Relaxed structures: SnSiO4

In SnSiO4, one Sn atom in 4 was replaced by Ga, Ta or Bi. All runs used one cell of 24 atoms, in which the atoms and the lattice relaxed.

Ga substituting for Sn in SnSiO4 (P21), 1 in 4, spin-polarized, relaxed in r2SCAN (VASP):
24
Lattice="5.2351 -4.5757 0.066 -5.2589 -4.6042 0.0065 -0.0311 4.6504 -7.5107" pbc="T T T"
O -0.275 -3.757 -7.011
O -0.086 0.829 -6.898
Si -0.333 -0.739 -6.555
Si 4.693 -0.694 -6.608
O -1.926 -1.006 -6.434
O 3.149 -0.925 -6.275
O -4.911 -1.119 -5.364
O 0.397 -1.167 -5.183
Ga 2.12 -1.629 -5.004
Sn -3.05 -0.993 -4.85
O 2.401 -3.442 -4.54
O -2.558 -2.886 -4.251
O 2.763 -1.224 -3.232
O -2.704 -0.784 -2.86
Sn -2.231 -3.933 -2.637
Sn 3.011 -3.286 -2.625
O 4.895 -3.325 -2.205
O -0.386 -3.69 -2.102
O -3.293 -3.564 -1.065
O 1.941 -3.167 -1.024
Si 0.406 -7.671 -0.788
Si 0.34 -3.092 -0.774
O -0.082 -1.553 -0.529
O 0.296 -6.114 -0.378

Ga substituting for Sn in SnSiO4 (P21), 1 in 4, spin-polarized, relaxed in PBEsol (VASP):
24
Lattice="5.2795 -4.5353 0.025 -5.2824 -4.5395 -0.007 -0.0219 4.5521 -7.557" pbc="T T T"
O -0.217 -3.689 -7.046
O -0.194 0.833 -6.997
Si 4.812 -0.715 -6.661
Si -0.279 -0.753 -6.621
O -1.85 -1.139 -6.419
O 3.255 -0.991 -6.35
O -4.842 -1.138 -5.417
O 0.517 -1.098 -5.256
Ga 2.227 -1.63 -5.026
Sn -2.984 -1.104 -4.803
O 2.431 -3.453 -4.613
O -2.823 -3.117 -4.47
O 2.791 -1.256 -3.251
O -2.489 -0.849 -2.89
Sn -2.326 -3.848 -2.737
Sn 2.99 -3.363 -2.661
O -0.471 -3.581 -2.185
O 4.88 -3.25 -2.208
O -3.329 -3.532 -1.099
O 1.883 -3.127 -1.067
Si 0.276 -3.023 -0.851
Si 0.424 -7.549 -0.84
O -0.074 -1.457 -0.56
O 0.375 -5.979 -0.416

Ta substituting for Sn in SnSiO4 (P21), 1 in 4, spin-polarized, relaxed in r2SCAN (VASP):
24
Lattice="5.5379 -4.8429 -0.1276 -5.3422 -4.6128 0.0024 -0.0044 4.629 -7.4008" pbc="T T T"
O -0.128 -3.992 -7.096
O 0.117 0.726 -6.92
Si -0.115 -0.85 -6.663
Si 5.18 -0.939 -6.682
O -1.696 -1.105 -6.48
O 3.73 -1.303 -6.035
O -4.622 -1.054 -5.406
O 0.71 -1.315 -5.328
Sn -2.891 -1.85 -5.183
O -2.808 -3.746 -4.66
Ta 2.474 -1.526 -4.649
O 2.602 -3.326 -4.227
O -2.383 -1.497 -3.283
O 2.839 -0.918 -2.941
Sn -2.328 -3.532 -2.653
Sn 3.048 -4.275 -2.451
O 4.898 -3.514 -2.316
O -0.445 -3.588 -2.155
O 1.986 -3.083 -1.183
O -3.528 -3.38 -1.131
Si 0.462 -7.83 -1.013
Si 0.406 -3.054 -0.893
O 0.434 -6.261 -0.569
O -0.107 -1.551 -0.522

Ta substituting for Sn in SnSiO4 (P21), 1 in 4, spin-polarized, relaxed in PBEsol (VASP):
24
Lattice="5.4832 -4.8263 -0.0752 -5.3622 -4.6811 0.0365 0.0197 4.7242 -7.5347" pbc="T T T"
O -0.144 -3.963 -7.131
O 0.041 0.788 -7.033
Si 5.17 -0.851 -6.751
Si -0.184 -0.791 -6.734
O -1.766 -1.055 -6.5
O 3.682 -1.182 -6.148
O 0.675 -1.202 -5.392
O -4.664 -1.064 -5.424
Sn -2.914 -1.833 -5.165
O -2.819 -3.748 -4.655
Ta 2.448 -1.373 -4.739
O 2.593 -3.185 -4.347
O -2.45 -1.472 -3.239
O 2.807 -0.863 -2.983
Sn 3.03 -4.176 -2.592
Sn -2.353 -3.548 -2.627
O 4.91 -3.545 -2.301
O -0.448 -3.603 -2.177
O -3.502 -3.42 -1.058
O 1.987 -3.232 -1.138
Si 0.406 -7.898 -0.926
Si 0.391 -3.115 -0.876
O 0.32 -6.316 -0.51
O -0.043 -1.576 -0.51

Bi substituting for Sn in SnSiO4 (P21), 1 in 4, spin-polarized, relaxed in r2SCAN (VASP):
24
Lattice="5.332 -4.3226 0.0149 -5.3284 -4.318 -0.0228 -0.0308 4.313 -7.8155" pbc="T T T"
O -0.108 -3.495 -7.265
O -0.245 0.827 -7.322
Si -0.56 -0.728 -7
O 3.415 -1.096 -6.87
Si -0.329 3.572 -6.948
O -2.124 -1.032 -6.751
O -4.952 -1.14 -5.564
O 0.166 -1.148 -5.596
Bi 2.227 -1.127 -5.145
Sn -3.066 -1.118 -5.04
O 2.453 -3.347 -4.602
O -2.862 -3.18 -4.637
O -2.438 -1.105 -3.118
O 2.91 -1.1 -3.049
Sn -2.264 -3.267 -2.721
Sn 3.064 -3.323 -2.69
O -0.378 -3.223 -2.257
O 4.944 -3.352 -2.209
O 1.97 -3.325 -1.094
O -3.357 -3.138 -1.13
Si 0.401 -7.206 -0.888
Si 0.428 -2.898 -0.887
O 0.04 -5.656 -0.582
O 0.337 -1.327 -0.514

Bi substituting for Sn in SnSiO4 (P21), 1 in 4, spin-polarized, relaxed in PBEsol (VASP):
24
Lattice="5.3536 -4.3105 0.001 -5.3515 -4.3078 -0.0116 -0.0115 4.2994 -7.8901" pbc="T T T"
O -0.213 0.833 -7.376
O -0.094 -3.479 -7.336
Si -0.523 -0.737 -7.057
Si -0.298 3.55 -7.017
O 3.461 -1.113 -6.938
O -2.097 -1.039 -6.794
O 0.221 -1.163 -5.656
O -4.935 -1.145 -5.614
Bi 2.278 -1.113 -5.204
Sn -3.047 -1.106 -5.084
O 2.486 -3.323 -4.651
O -2.85 -3.176 -4.67
O -2.461 -1.096 -3.147
O 2.902 -1.095 -3.092
Sn -2.293 -3.252 -2.735
Sn 3.059 -3.292 -2.721
O -0.403 -3.227 -2.272
O 4.946 -3.348 -2.246
O 1.967 -3.332 -1.118
O -3.385 -3.134 -1.137
Si 0.383 -7.193 -0.906
Si 0.416 -2.902 -0.901
O 0.027 -5.628 -0.599
O 0.338 -1.315 -0.535
